Relaxed structures: In3PAs2

In In3PAs2, every In atom was replaced by Al or Ga. Each began in the structure of In3PAs2, and the atoms and the lattice relaxed within its symmetry.

Ga3PAs2 (Imm2), held on the lattice of In3PAs2, relaxed in PBE:
{"group": "Imm2", "cell": {"a": 4.32, "b": 12.963, "c": 6.109}, "sites": [["As", "4d", 0, 0.3339, 0.9996], ["Ga", "2b", 0, 0.5, 0.2606], ["Ga", "4d", 0, 0.1614, 0.2446], ["P", "2a", 0, 0, 0.0011]]}
